Computed properties of LaY2Zr (Pmm2)

This crystal was modelled from LaY2Sc (Pmm2) by replacing Sc by Zr.

Method
We optimised the atoms and lattice with plane-wave PBEsol in our DFT code, keeping the symmetry. For comparison we relaxed it with the machine-learned potential PET-MAD-S 1.6.

Computing times, on virtual CPUs of a shared AMD EPYC server
Method | k-points | One run
PBEsol (our DFT code) | 10×8×5 | 47 s on 1 CPU
r2SCAN (our DFT code) | 10×8×5 | 78 s on 1 CPU
r2SCAN-L (VASP) | 10×8×5 | not given
HSE06 (our DFT code) | 8×7×4 | 1.7 min on 2 CPUs
PET-MAD-S 1.6 | n/a | under 1 s on 1 CPU
One run is the wall time to compute the 4-atom cell from scratch, at fixed geometry with those k-points, plus any analysis of its bands, orbitals and charges, which differs between methods.

The plasma energy is the unscreened one, from the bands' slopes on the Fermi surface, which was sampled on a fine grid of its own, and not on the k-mesh. It is not the plasmon's energy, which is shifted by transitions between bands. Among metals that have been measured, Drude fits to optical data mostly come within 10% of such values for simple and noble metals. They are up to about 40% lower for transition metals and their compounds, and lower still for strongly correlated ones. The mean over directions is a root mean square. The resistivity is only the part that phonons cause in a perfect, ordered crystal, by the Boltzmann equation with harmonic phonons and no thermal expansion. In tests, half of 74 compounds measured 1.1 to 2 times r2SCAN's value, or 1.2 to 2.1 times PBEsol's, in part from their defects. A quarter measured more, carbides often several times as much, and a few about a third less than was computed. With a mean free path under about 3 nm a real metal's resistivity begins to saturate. That is left out, and may be why PBEsol puts titanium's and vanadium's about 25% high. Vanadium's is 60% high in r2SCAN, which makes its coupling too strong. The mean over directions is the inverse of the mean conductivity, and is near a polycrystal's value.

Structure
data_LaY2Zr
_symmetry_space_group_name_H-M 'Pmm2'
_symmetry_Int_Tables_number 25
_cell_length_a 3.448
_cell_length_b 4.817
_cell_length_c 6.95
_cell_angle_alpha 90
_cell_angle_beta 90
_cell_angle_gamma 90
loop_
_atom_site_label
_atom_site_fract_x
_atom_site_fract_y
_atom_site_fract_z
Zr1 0.5 0.5 0.2474
Y1 0 0 0.4748
Y2 0.5 0.5 0.7386
La1 0 0 0.0068

Properties
Method | Formation energy (eV/atom) | Volume per atom (Å³) | Resistivity from phonons at 300 K (mean over directions), in μΩ cm | Drude plasma energy (mean over directions), in eV
PBEsol | 0.110 | 28.86 | 77.8 | 3.58
PET-MAD-S 1.6 | 0.134 | 30.77 | n/a | n/a

It has no band gap in PBEsol, and the states at the Fermi level are mainly Y d and Zr d. It has none in HSE06 either.

Stability
At 0 K, PBEsol finds no imaginary vibration in a supercell of 96 atoms. In PBEsol it is unstable against its elements.